Relaxed structures: HfTiSi4

In HfTiSi4, one Hf atom in 6 was replaced by Zr, Mo or Ta. All runs used one cell of 36 atoms, in which the atoms and the lattice relaxed.

Zr substituting for Hf in HfTiSi4 (F222), 1 in 6, relaxed in PBEsol:
{"group": "C222", "cell": {"a": 8.707, "b": 14.673, "c": 8.37}, "sites": [["Hf", "2a", 0, 0, 0], ["Hf", "4g", 0, 0.3332, 0], ["Hf", "4h", 0, 0.1666, 0.5], ["Si", "4i", 0, 0, 0.3388], ["Si", "4j", 0, 0.5, 0.1601], ["Si", "4k", 0.25, 0.25, 0.0922], ["Si", "4k", 0.25, 0.25, 0.4087], ["Si", "8l", 0, 0.3329, 0.3384], ["Si", "8l", 0, 0.1666, 0.1613], ["Si", "8l", 0.2493, 0.0835, 0.5923], ["Si", "8l", 0.25, 0.4166, 0.9083], ["Ti", "4k", 0.25, 0.25, 0.7504], ["Ti", "8l", 0.2498, 0.0834, 0.2498], ["Zr", "2c", 0, 0.5, 0.5]]}

Mo substituting for Hf in HfTiSi4 (F222), 1 in 6, relaxed in PBEsol:
{"group": "C222", "cell": {"a": 8.65, "b": 14.559, "c": 8.329}, "sites": [["Hf", "2a", 0, 0, 0], ["Hf", "4g", 0, 0.3344, 0], ["Hf", "4h", 0, 0.1663, 0.5], ["Mo", "2c", 0, 0.5, 0.5], ["Si", "4i", 0, 0, 0.3382], ["Si", "4j", 0, 0.5, 0.1706], ["Si", "4k", 0.25, 0.25, 0.0897], ["Si", "4k", 0.25, 0.25, 0.408], ["Si", "8l", 0.001, 0.3346, 0.3394], ["Si", "8l", 0.0015, 0.1673, 0.8394], ["Si", "8l", 0.2445, 0.4178, 0.5911], ["Si", "8l", 0.2491, 0.083, 0.9061], ["Ti", "4k", 0.25, 0.25, 0.7464], ["Ti", "8l", 0.2493, 0.0835, 0.249]]}

Ta substituting for Hf in HfTiSi4 (F222), 1 in 6, relaxed in PBEsol:
{"group": "C222", "cell": {"a": 8.675, "b": 14.603, "c": 8.339}, "sites": [["Hf", "2a", 0, 0, 0], ["Hf", "4g", 0, 0.3339, 0], ["Hf", "4h", 0, 0.1665, 0.5], ["Si", "4i", 0, 0, 0.3385], ["Si", "4j", 0, 0.5, 0.1663], ["Si", "4k", 0.25, 0.25, 0.0905], ["Si", "4k", 0.25, 0.25, 0.4078], ["Si", "8l", 0.0002, 0.3343, 0.3394], ["Si", "8l", 0.0006, 0.1669, 0.8391], ["Si", "8l", 0.2473, 0.4171, 0.5916], ["Si", "8l", 0.2494, 0.0832, 0.9075], ["Ta", "2c", 0, 0.5, 0.5], ["Ti", "4k", 0.25, 0.25, 0.7487], ["Ti", "8l", 0.25, 0.0833, 0.25]]}
